Magnetic moments of NaHgVO4 (Cmcm)

The starting structure is that of NaCdVO4 (Cmcm), with Cd replaced by Hg.

Method
VASP relaxed the atoms and the lattice in PBE+U, with PBE PAW potentials (O, Na_pv, V_pv, Hg), a 520 eV cutoff, Gaussian smearing of 0.05 eV, U = 3.25 eV on V d and 4×4×3 k-points along the computed cell's own vectors. r2SCAN was run once at that geometry, with no U, from the same starting spins. The spins are collinear and spin–orbit coupling is left out, so no moment has an orbital part. An atom's moment is the part within a sphere round it, so the atoms' moments needn't add up to the cell's.

Computing times, on virtual CPUs of a shared server
Method | k-points | Work | Runs | Total CPU time
PBE+U (VASP) | 4×4×3 | 1 cell of 14 atoms, relaxed | 5 | 2.5 h
r2SCAN (VASP) | 4×4×3 | 1 cell of 14 atoms, fixed geometry | 1 | 42 min
A total includes any relaxation, mostly from another method's geometry, and further runs for band edges, spin states, other properties or references, whose cells and meshes can differ.

The PBE+U formation energy is against the pure elements, each relaxed by the same method but with no U on V. It includes the fitted corrections of Wang et al. (2021) that the Materials Project uses: −0.687 eV for each O and −1.700 eV for each V. In a test on known compounds, such values lay typically 0.05 eV per atom from measured enthalpies, and over 0.18 in one case of ten. It doesn't show whether the crystal is stable against other compounds.

Structure
The crystal is orthorhombic (Cmcm). Its 14-atom cell in JSON:
{"lattice_angstrom": [[3.2243, -4.5028, 0.0], [3.2243, 4.5028, 0.0], [0.0, 0.0, 7.4075]], "species": ["O", "O", "O", "O", "O", "O", "O", "O", "Na", "Na", "V", "V", "Hg", "Hg"], "fractional": [[0.7624, 0.6673, 0.25], [0.2376, 0.3327, 0.75], [0.6673, 0.7624, 0.75], [0.3327, 0.2376, 0.25], [0.2299, 0.7701, 0.55], [0.7701, 0.2299, 0.05], [0.2299, 0.7701, 0.95], [0.7701, 0.2299, 0.45], [0.3201, 0.6799, 0.25], [0.6799, 0.3201, 0.75], [0.3378, 0.6622, 0.75], [0.6622, 0.3378, 0.25], [0.0, 0.0, 0.5], [0.0, 0.0, 0.0]]}

Spin moments in μB, in the same order of atoms:
PBE+U: 0.00 0.00 0.00 0.00 0.00 0.00 0.00 0.00 0.00 0.00 0.00 0.00 0.00 0.00
r2SCAN: 0.00 0.00 0.00 0.00 0.00 0.00 0.00 0.00 0.00 0.00 0.00 0.00 0.00 0.00

Results
Property | Method and value
Net spin moment of the 14-atom cell | PBE+U gives 0.00 μB, r2SCAN gives 0.00 μB
Formation energy | PBE+U gives −1.847 eV/atom
Volume | PBE+U gives 15.36 Å³ per atom

In PBE+U the state given has no atom with a moment of 0.1 μB or more, and a gap at the computed k-points. Its spins started with sizes of 3 μB on V. The crystal was first relaxed from a start with parallel spins, and two other patterns of signs were then tried at that geometry. Both ended with much the same moments as the first. An order that wasn't tried may lie lower. The relaxation kept the symmetry of the atoms and their starting spins. Any distortions of under 0.02 Å were then averaged out.